Relaxed structures: ZrCuGa

In ZrCuGa, every Ga atom was replaced by Al, Si or Sn. Each began in the structure of ZrCuGa, and the atoms and the lattice relaxed within its symmetry.

ZrCuGa (P-6m2), relaxed in rev-vdW-DF2 (VASP):
{"group": "P-6m2", "cell": {"a": 4.175, "c": 6.563}, "sites": [["Cu", "2g", 0, 0, 0.2085], ["Ga", "2h", "1/3", "2/3", 0.2697], ["Zr", "1e", "2/3", "1/3", 0], ["Zr", "1f", "2/3", "1/3", 0.5]]}

ZrCuGa (P-6m2), relaxed in SCAN (GPAW):
{"group": "P-6m2", "cell": {"a": 4.144, "c": 6.605}, "sites": [["Cu", "2g", 0, 0, 0.2063], ["Ga", "2h", "1/3", "2/3", 0.2703], ["Zr", "1e", "2/3", "1/3", 0], ["Zr", "1f", "2/3", "1/3", 0.5]]}

ZrCuAl (P-6m2), relaxed in rev-vdW-DF2 (VASP):
{"group": "P-6m2", "cell": {"a": 4.257, "c": 6.42}, "sites": [["Al", "2h", "1/3", "2/3", 0.2534], ["Cu", "2g", 0, 0, 0.241], ["Zr", "1e", "2/3", "1/3", 0], ["Zr", "1f", "2/3", "1/3", 0.5]]}

ZrCuAl (P-6m2), relaxed in SCAN (GPAW):
{"group": "P-6m2", "cell": {"a": 4.184, "c": 6.617}, "sites": [["Al", "2h", "1/3", "2/3", 0.2627], ["Cu", "2g", 0, 0, 0.2106], ["Zr", "1e", "2/3", "1/3", 0], ["Zr", "1f", "2/3", "1/3", 0.5]]}

ZrCuAl (P-6m2), relaxed in HSE06 (our DFT code):
{"group": "P-6m2", "cell": {"a": 4.267, "c": 6.439}, "sites": [["Al", "2h", "1/3", "2/3", 0.2548], ["Cu", "2g", 0, 0, 0.2376], ["Zr", "1e", "2/3", "1/3", 0], ["Zr", "1f", "2/3", "1/3", 0.5]]}

ZrCuSi (P-6m2), relaxed in PBEsol (our DFT code) (doubtful: two programs disagree under PBEsol):
{"group": "P-6m2", "cell": {"a": 3.935, "c": 3.464}, "sites": [["Cu", "1b", 0, 0, 0.5], ["Si", "1d", "1/3", "2/3", 0.5], ["Zr", "1e", "2/3", "1/3", 0]]}

ZrCuSi (P-6m2), relaxed in rev-vdW-DF2 (VASP):
{"group": "P-6m2", "cell": {"a": 3.941, "c": 3.54}, "sites": [["Cu", "1b", 0, 0, 0.5], ["Si", "1d", "1/3", "2/3", 0.5], ["Zr", "1e", "2/3", "1/3", 0]]}

ZrCuSi (P-6m2), relaxed in SCAN (GPAW):
{"group": "P-6m2", "cell": {"a": 3.886, "c": 3.632}, "sites": [["Cu", "1b", 0, 0, 0.5], ["Si", "1d", "1/3", "2/3", 0.5], ["Zr", "1e", "2/3", "1/3", 0]]}

ZrCuSi (P-6m2), relaxed in TM (VASP) (doubtful: it relaxed to a cell whose proportions differ from the given one's by over 8%):
{"group": "P-6m2", "cell": {"a": 3.991, "c": 3.344}, "sites": [["Cu", "1b", 0, 0, 0.5], ["Si", "1d", "1/3", "2/3", 0.5], ["Zr", "1e", "2/3", "1/3", 0]]}

ZrCuSi (P-6m2), relaxed in HSE06 (our DFT code):
{"group": "P-6m2", "cell": {"a": 3.916, "c": 3.603}, "sites": [["Cu", "1b", 0, 0, 0.5], ["Si", "1d", "1/3", "2/3", 0.5], ["Zr", "1e", "2/3", "1/3", 0]]}

ZrCuSn (P-6m2), relaxed in rev-vdW-DF2 (VASP):
{"group": "P-6m2", "cell": {"a": 4.425, "c": 6.65}, "sites": [["Cu", "2g", 0, 0, 0.1982], ["Sn", "2h", "1/3", "2/3", 0.2583], ["Zr", "1e", "2/3", "1/3", 0], ["Zr", "1f", "2/3", "1/3", 0.5]]}

ZrCuSn (P-6m2), relaxed in SCAN (GPAW):
{"group": "P-6m2", "cell": {"a": 4.384, "c": 6.698}, "sites": [["Cu", "2g", 0, 0, 0.1971], ["Sn", "2h", "1/3", "2/3", 0.2587], ["Zr", "1e", "2/3", "1/3", 0], ["Zr", "1f", "2/3", "1/3", 0.5]]}

ZrCuSn (P-6m2), relaxed in TM (VASP):
{"group": "P-6m2", "cell": {"a": 4.399, "c": 6.593}, "sites": [["Cu", "2g", 0, 0, 0.202], ["Sn", "2h", "1/3", "2/3", 0.2562], ["Zr", "1e", "2/3", "1/3", 0], ["Zr", "1f", "2/3", "1/3", 0.5]]}

ZrCuSn (P-6m2), relaxed in HSE06 (our DFT code):
{"group": "P-6m2", "cell": {"a": 4.431, "c": 6.633}, "sites": [["Cu", "2g", 0, 0, 0.2026], ["Sn", "2h", "1/3", "2/3", 0.2575], ["Zr", "1e", "2/3", "1/3", 0], ["Zr", "1f", "2/3", "1/3", 0.5]]}

ZrCuSn (P-6m2), held on the lattice of ZrCuGa, relaxed in r2SCAN (our DFT code):
{"group": "P-6m2", "cell": {"a": 4.163, "c": 6.598}, "sites": [["Cu", "2g", 0, 0, 0.2018], ["Sn", "2h", "1/3", "2/3", 0.2596], ["Zr", "1e", "2/3", "1/3", 0], ["Zr", "1f", "2/3", "1/3", 0.5]]}

ZrCuSn (P-6m2), held on the lattice of ZrCuGa, relaxed in PBEsol (our DFT code):
{"group": "P-6m2", "cell": {"a": 4.143, "c": 6.516}, "sites": [["Cu", "2g", 0, 0, 0.2024], ["Sn", "2h", "1/3", "2/3", 0.2595], ["Zr", "1e", "2/3", "1/3", 0], ["Zr", "1f", "2/3", "1/3", 0.5]]}

ZrCuSn (P-6m2), held on the lattice of ZrCuGa, relaxed in rev-vdW-DF2 (VASP):
{"group": "P-6m2", "cell": {"a": 4.175, "c": 6.562}, "sites": [["Cu", "2g", 0, 0, 0.2024], ["Sn", "2h", "1/3", "2/3", 0.2598], ["Zr", "1e", "2/3", "1/3", 0], ["Zr", "1f", "2/3", "1/3", 0.5]]}

ZrCuSn (P-6m2), held on the lattice of ZrCuGa, relaxed in SCAN (GPAW):
{"group": "P-6m2", "cell": {"a": 4.144, "c": 6.604}, "sites": [["Cu", "2g", 0, 0, 0.2017], ["Sn", "2h", "1/3", "2/3", 0.26], ["Zr", "1e", "2/3", "1/3", 0], ["Zr", "1f", "2/3", "1/3", 0.5]]}

ZrCuSn (P-6m2), held on the lattice of ZrCuGa, relaxed in TM (VASP):
{"group": "P-6m2", "cell": {"a": 4.158, "c": 6.509}, "sites": [["Cu", "2g", 0, 0, 0.2055], ["Sn", "2h", "1/3", "2/3", 0.2591], ["Zr", "1e", "2/3", "1/3", 0], ["Zr", "1f", "2/3", "1/3", 0.5]]}

ZrCuSn (P-6m2), held on the lattice of ZrCuGa, relaxed in HSE06 (our DFT code):
{"group": "P-6m2", "cell": {"a": 4.191, "c": 6.57}, "sites": [["Cu", "2g", 0, 0, 0.2061], ["Sn", "2h", "1/3", "2/3", 0.2588], ["Zr", "1e", "2/3", "1/3", 0], ["Zr", "1f", "2/3", "1/3", 0.5]]}
